Orthorhombic Sr2La2NaLiS2Se4 from first principles

Sr2La2NaLiS2Se4 was built from SrLaAgSSe2 (Cmcm) by replacing Ag by Na, then replacing 50% of the Na by Li in an ordered pattern.

Our DFT code relaxed the cell in r2SCAN, with our DFT code's soft PAW datasets, plane waves to 500 eV, Gaussian smearing of 0.02 eV. That geometry also served for the hybrid HSE06 (VASP). A copy was also relaxed with PBEsol (our DFT code).

Computing times, on virtual CPUs of a shared AMD EPYC server
Method | k-points | One run
r2SCAN (our DFT code) | 6×6×2 | 2 min on 1 CPU
PBEsol (our DFT code) | 6×6×2 | 63 s on 1 CPU
MS0 (VASP) | 6×6×2 | not given
r2SCAN+SOC (our DFT code) | 6×6×2 | 4.5 min on 6 CPUs
B1WC (VASP) | 3×3×1 | not given
HSE06 (VASP) | 3×3×1 | not given
One run is the wall time to compute the 12-atom cell from scratch, at fixed geometry with those k-points, plus any analysis of its bands, orbitals and charges, which differs between methods.

A machine-learned potential finds that this structure, once disturbed, distorts and gains at least 5 meV per atom. The formation energy's elemental references include the S8 molecule.

The crystal is orthorhombic (Amm2). Its primitive cell in POSCAR format:
Sr2La2NaLiS2Se4
1.0
2.1614 -6.8349 0
2.1614 6.8349 0
0 0 10.9241
S Se Sr Li Na La
2 4 2 1 1 2
Direct
0.9227 0.0773 0.25
0.0887 0.9113 0.75
0.6387 0.3613 0.0759
0.3535 0.6465 0.94
0.3535 0.6465 0.56
0.6387 0.3613 0.4241
0.2591 0.7409 0.25
0.7438 0.2562 0.75
0.5198 0.4802 0.25
0.4808 0.5192 0.75
0.0003 0.9997 0.0037
0.0003 0.9997 0.4963

Property | r2SCAN | HSE06 | PBEsol
Band gap (eV) | 2.23 | 2.64 | 1.68
Formation energy (eV/atom) | −2.072 | n/a | −1.794
Volume per atom (Å³) | 26.90 | n/a | 25.76
Mean static permittivity | 16.3 | n/a | 16.7

In r2SCAN the gap is indirect; the valence edge is mainly Se p.

At 0 K, r2SCAN finds no imaginary vibration at the zone centre, though the machine-learned potential PET-OMat-S finds it unstable, with imaginary vibration in a supercell of 48 atoms (down to 26i cm⁻¹).